Ba2UAu2S5 (C2/m)

Ba2UAu2S5 was derived from Ba2UCu2S5 (C2/m) by replacing Cu by Au.

Structure relaxed by PBEsol in our DFT code. Also run on that structure: optB88-vdW+U+SOC (VASP; U = 5.2 eV on Cu d, U = 4 eV on U f).

Computing times, on virtual CPUs of a shared AMD EPYC server
Method | k-points | One run
PBEsol (our DFT code) | 6×6×6 | 1.7 min on 2 CPUs
optB88-vdW+U+SOC (VASP) | 6×6×6 | not given
r2SCAN (our DFT code) | 6×6×6 | 88 s on 6 CPUs
One run is the wall time to compute the 10-atom cell from scratch, at fixed geometry with those k-points, plus any analysis of its bands, orbitals and charges, which differs between methods.

The formation energy's elemental references include the S8 molecule. In compounds of U, Np and Pu the orbital moment opposes the spin and is usually the larger, so a spin moment doesn't compare with a measured moment. Spin-orbit coupling is strong in a 5f shell, and a method leaves it out unless its name or settings say otherwise. Spin-orbit coupling splits 5f bands by about 1 eV, so the gaps, masses and densities of states of a method without it are rough. PBEsol: Without a Hubbard U, the 5f levels lie too near the Fermi level, and PBEsol's volumes for magnetic 5f compounds are typically 4 to 5% below the measured ones. optB88-vdW+U+SOC: A partly filled 5f shell can settle in one of several states, which need not be the lowest, nor the same in every cell. The spins were started parallel, and another order may lie lower.

Monoclinic, C2/m (No. 12), with a = 13.570 Å, b = 4.120 Å, c = 9.639 Å, β = 116.8°
S 4i (0.3857, 0, 0.054), 4i (0.1618, 0, 0.292), 2d (0, 1/2, 1/2)
Au 4i (0.5679, 0, 0.299)
Ba 4i (0.1675, 0, 0.715)
U 2a (0, 0, 0)

Band gap (eV): PBEsol gives 0.00, optB88-vdW+U+SOC gives 0.57
Formation energy (eV/atom): PBEsol gives −1.286
Spin moment per atom (μB): PBEsol gives 0.20, optB88-vdW+U+SOC gives 0.16
Volume per atom (Å³): PBEsol gives 24.05

It has no band gap in PBEsol.

At 0 K, PBEsol finds no imaginary vibration at the zone centre.